Relaxed structures: MgZn3Sn2O8

In MgZn3Sn2O8, one Zn atom in 6 (6-fold site) was replaced by Cu or Ga. All runs used one cell of 28 atoms, in which the atoms and the lattice relaxed.

MgZn3Sn2O8 (Imm2), relaxed in r2SCAN:
{"group": "Imm2", "cell": {"a": 6.019, "b": 6.229, "c": 8.68}, "sites": [["Mg", "2b", 0, 0.5, 0.8623], ["O", "4c", 0.2323, 0, 0.4999], ["O", "4c", 0.2334, 0.5, 0.4991], ["O", "4d", 0, 0.2342, 0.7341], ["O", "4d", 0, 0.267, 0.2652], ["Sn", "4d", 0, 0.2495, 0.5003], ["Zn", "2a", 0, 0, 0.1407], ["Zn", "4c", 0.2483, 0, 0.7499]]}

MgZn3Sn2O8 (Imm2), relaxed in PBEsol:
{"group": "Imm2", "cell": {"a": 6.021, "b": 6.237, "c": 8.685}, "sites": [["Mg", "2b", 0, 0.5, 0.8616], ["O", "4c", 0.2332, 0, 0.5002], ["O", "4c", 0.2349, 0.5, 0.4991], ["O", "4d", 0, 0.2332, 0.7346], ["O", "4d", 0, 0.2675, 0.2644], ["Sn", "4d", 0, 0.2494, 0.5003], ["Zn", "2a", 0, 0, 0.1416], ["Zn", "4c", 0.2482, 0, 0.7498]]}

MgZn3Sn2O8 (Imm2), relaxed in r2SCAN+rVV10:
{"group": "Imm2", "cell": {"a": 5.999, "b": 6.217, "c": 8.651}, "sites": [["Mg", "2b", 0, 0.5, 0.8624], ["O", "4c", 0.2328, 0, 0.5002], ["O", "4c", 0.2339, 0.5, 0.4989], ["O", "4d", 0, 0.2344, 0.7346], ["O", "4d", 0, 0.267, 0.2647], ["Sn", "4d", 0, 0.2495, 0.5003], ["Zn", "2a", 0, 0, 0.1406], ["Zn", "4c", 0.2484, 0, 0.7499]]}

Cu substituting for Zn (6-fold site) in MgZn3Sn2O8 (Imm2), 1 in 6, spin-polarized, relaxed in r2SCAN:
28
Lattice="-5.9727 0 0.0031 0 -6.195 0 -0.0046 0 8.7877" pbc="T T T"
O -1.584 -3.097 0.018
O -1.598 0 0.05
Zn -5.955 0 1.257
O -3.038 -4.517 2.045
O -3.038 -1.678 2.045
Cu -4.476 -3.097 2.195
Zn -1.505 -3.097 2.197
O -5.926 -4.512 2.348
O -5.926 -1.683 2.348
Mg -3.005 0 3.164
O -1.384 0 4.34
Sn -5.963 -4.643 4.408
O -1.409 -3.097 4.371
Sn -5.963 -1.552 4.408
O -4.571 0 4.401
O -4.585 -3.097 4.498
Zn -2.979 -3.097 5.664
O -0.02 -4.758 6.438
O -0.02 -1.437 6.438
Zn -4.49 0 6.59
Zn -1.486 0 6.59
O -2.969 -4.765 6.74
O -2.969 -1.43 6.74
Mg -0.02 -3.097 7.543
O -4.373 -3.097 8.675
Sn -3.004 -4.636 8.785
Sn -3.004 -1.559 8.785
O -4.401 0 8.779

Cu substituting for Zn (6-fold site) in MgZn3Sn2O8 (Imm2), 1 in 6, spin-polarized, relaxed in PBEsol:
28
Lattice="-5.972 0 0.0002 0 -6.2019 0 -0.0004 0 8.7965" pbc="T T T"
O -1.579 -3.101 0.023
O -1.591 0 0.056
Zn -5.953 0 1.263
O -3.041 -4.513 2.05
O -3.041 -1.688 2.05
Cu -4.476 -3.101 2.193
Zn -1.506 -3.101 2.199
O -5.922 -4.512 2.34
O -5.922 -1.69 2.34
Mg -3.003 0 3.158
O -1.385 0 4.342
Sn -5.957 -4.647 4.41
O -1.415 -3.101 4.374
Sn -5.957 -1.555 4.41
O -4.56 0 4.406
O -4.572 -3.101 4.505
Zn -2.975 -3.101 5.678
O -0.018 -4.77 6.449
O -0.018 -1.432 6.449
Zn -4.487 0 6.594
Zn -1.483 0 6.594
O -2.964 -4.775 6.739
O -2.964 -1.427 6.739
Mg -0.018 -3.101 7.543
O -4.374 -3.101 8.678
Sn -3.001 -4.64 8.793
Sn -3.001 -1.562 8.793
O -4.406 0 8.785

Cu substituting for Zn (6-fold site) in MgZn3Sn2O8 (Imm2), 1 in 6, spin-polarized, relaxed in r2SCAN+rVV10:
28
Lattice="-5.9542 0 0.0023 0 -6.1836 0 -0.0035 0 8.7541" pbc="T T T"
O -1.577 -3.092 0.021
O -1.59 0 0.047
Zn -5.937 0 1.251
O -3.028 -4.51 2.041
O -3.028 -1.674 2.041
Cu -4.462 -3.092 2.186
Zn -1.5 -3.092 2.189
O -5.908 -4.504 2.333
O -5.908 -1.679 2.333
Mg -2.994 0 3.153
O -1.381 0 4.326
Sn -5.943 -4.634 4.39
O -1.407 -3.092 4.352
Sn -5.943 -1.55 4.39
O -4.553 0 4.385
O -4.567 -3.092 4.476
Zn -2.967 -3.092 5.641
O -0.019 -4.747 6.418
O -0.019 -1.436 6.418
Zn -4.475 0 6.564
Zn -1.481 0 6.566
O -2.959 -4.756 6.709
O -2.959 -1.428 6.709
Mg -0.02 -3.092 7.517
O -4.361 -3.092 8.645
O -4.389 0 8.742
Sn -2.994 -4.627 8.751
Sn -2.994 -1.556 8.751

Ga substituting for Zn (6-fold site) in MgZn3Sn2O8 (Imm2), 1 in 6, relaxed in r2SCAN:
28
Lattice="-6.0647 0 -0.0011 0 -6.2553 0 0.0017 0 8.6723" pbc="T T T"
O -1.634 -3.128 0.035
O -1.622 0 0.047
O -4.469 -3.128 0.112
Zn -6.03 0 1.191
O -3.112 -4.534 2.067
O -3.112 -1.721 2.067
Ga -4.539 -3.128 2.166
Zn -1.52 -3.128 2.168
O -5.988 -4.53 2.263
O -5.988 -1.725 2.263
Mg -3.061 0 3.162
O -4.623 -3.128 4.217
Sn -0.005 -4.696 4.347
O -1.406 -3.128 4.295
Sn -0.005 -1.559 4.347
O -4.672 0 4.338
O -1.401 0 4.287
Zn -3.018 -3.128 5.519
O 0 -4.785 6.383
O 0 -1.471 6.383
Zn -4.556 0 6.501
Zn -1.507 0 6.504
O -3.032 -4.791 6.617
O -3.032 -1.464 6.617
Mg -0.007 -3.128 7.513
Sn -3.024 -4.694 8.663
Sn -3.024 -1.562 8.663
O -4.43 0 8.662

Ga substituting for Zn (6-fold site) in MgZn3Sn2O8 (Imm2), 1 in 6, relaxed in PBEsol:
28
Lattice="-6.0688 0 0.001 0 -6.2621 0 -0.0013 0 8.6764" pbc="T T T"
O -1.628 -3.131 0.038
O -1.613 0 0.046
O -4.476 -3.131 0.112
Zn -6.032 0 1.199
O -3.11 -4.537 2.072
O -3.11 -1.725 2.072
Ga -4.541 -3.131 2.168
Zn -1.523 -3.131 2.169
O -5.997 -4.537 2.261
O -5.997 -1.725 2.261
Mg -3.065 0 3.159
O -4.62 -3.131 4.225
O -1.419 -3.131 4.298
O -4.673 0 4.346
O -1.41 0 4.295
Sn -0.009 -4.702 4.351
Sn -0.009 -1.561 4.351
Zn -3.022 -3.131 5.529
O -0.003 -4.797 6.392
O -0.003 -1.466 6.392
Zn -4.562 0 6.505
Zn -1.509 0 6.507
O -3.037 -4.8 6.612
O -3.037 -1.463 6.612
Mg -0.009 -3.131 7.511
Sn -3.027 -4.699 8.667
Sn -3.027 -1.563 8.667
O -4.444 0 8.666

Ga substituting for Zn (6-fold site) in MgZn3Sn2O8 (Imm2), 1 in 6, relaxed in r2SCAN+rVV10:
28
Lattice="-6.0465 0 0 0 -6.2437 0 0.0002 0 8.6393" pbc="T T T"
O -1.626 -3.122 0.036
O -1.615 0 0.045
O -4.457 -3.122 0.113
Zn -6.013 0 1.188
O -3.101 -4.527 2.064
O -3.101 -1.717 2.064
Ga -4.526 -3.122 2.159
Zn -1.516 -3.122 2.16
O -5.971 -4.523 2.252
O -5.971 -1.721 2.252
Mg -3.052 0 3.15
O -4.609 -3.122 4.202
Sn -0.007 -4.687 4.331
O -1.405 -3.122 4.278
Sn -0.007 -1.556 4.331
O -4.657 0 4.323
O -1.4 0 4.273
Zn -3.013 -3.122 5.496
O -0.001 -4.775 6.365
O -0.001 -1.468 6.365
Zn -4.543 0 6.477
Zn -1.503 0 6.48
O -3.024 -4.783 6.586
O -3.024 -1.461 6.586
Mg -0.007 -3.122 7.486
Sn -3.016 -4.685 8.63
Sn -3.016 -1.559 8.63
O -4.42 0 8.629
